SnGe13 (I-4m2)

The starting structure is that of Ge (Fd-3m), with 1/14 of the Ge replaced by Sn in one ordered arrangement.

The geometry is from r2SCAN (our DFT code, 500 eV cutoff) under symmetry constraints. Single-point runs followed with the hybrid HSE06 (our DFT code).

Computing times, on virtual CPUs of a shared AMD EPYC server
Method | k-points | One run
r2SCAN (our DFT code) | 8×8×8 | 2.8 min on 2 CPUs
MVS (VASP) | 8×8×8 | not given
rSCAN (VASP) | 8×8×8 | not given
HSE06 (our DFT code) | 8×8×8 | 2.9 min on 16 CPUs
One run is the wall time to compute the 14-atom cell from scratch, at fixed geometry with those k-points, plus any analysis of its bands, orbitals and charges, which differs between methods.

For the thermal conductivity, force constants were fitted to randomly displaced supercells, with k-meshes of their own, for the phonons' Boltzmann equation with three-phonon, four-phonon and isotope scattering. The crystal is perfect, ordered and at its 0 K volume, and conduction and scattering by electrons are left out. With r2SCAN or PBEsol, half of about 90 measured crystals came within a fifth and nine in ten within a factor of 2, not counting the softest and most anharmonic, for which no value is given. Where a gap was too narrow for Born charges, long-range dipole forces are left out, which in tests changed a value by up to about 10%. A random alloy can conduct several times less than an ordered one, and tens of times less if its masses differ widely. A learned potential lacks long-range dipole forces, and is typically 10 to 25% from DFT.

Method | Band gap (eV) | Formation energy (eV/atom) | Volume per atom (Å³) | Mean lattice thermal conductivity at 300 K (W/(m K))
r2SCAN | 0.07 | 0.020 | 23.66 | 30.3
HSE06 | 0.43 | n/a | n/a | n/a

The r2SCAN gap is so narrow that the bands may be crossed or inverted. MVS in the program VASP disagrees on the band gap, giving 0.91 eV. The machine-learned potential PET-OMat-S disagrees on the mean lattice thermal conductivity at 300 K, giving 22.3 W/(m K).

The measured smallest direct gap is 0.66 eV (Rainko et al., 2019; on samples of about this composition whose sites are disordered), while r2SCAN gives 0.07 eV. The measured highest zone-centre phonon is 295.4 cm⁻¹ (Bouthillier et al., 2020; on samples of about this composition whose sites are disordered), while r2SCAN gives 289 cm⁻¹.

At 0 K, r2SCAN finds no imaginary vibration at the zone centre.

data_SnGe13
_symmetry_space_group_name_H-M 'I-4m2'
_symmetry_Int_Tables_number 119
_cell_length_a 4.059
_cell_length_b 4.059
_cell_length_c 40.215
_cell_angle_alpha 90
_cell_angle_beta 90
_cell_angle_gamma 90
loop_
_atom_site_label
_atom_site_fract_x
_atom_site_fract_y
_atom_site_fract_z
Ge1 0 0 0.285
Ge2 0 0.5 0.18
Ge3 0 0 0.145
Ge4 0.5 0 0.1101
Ge5 0 0 0.425
Ge6 0 0.5 0.0402
Ge7 0.5 0 0.25
Sn1 0 0 0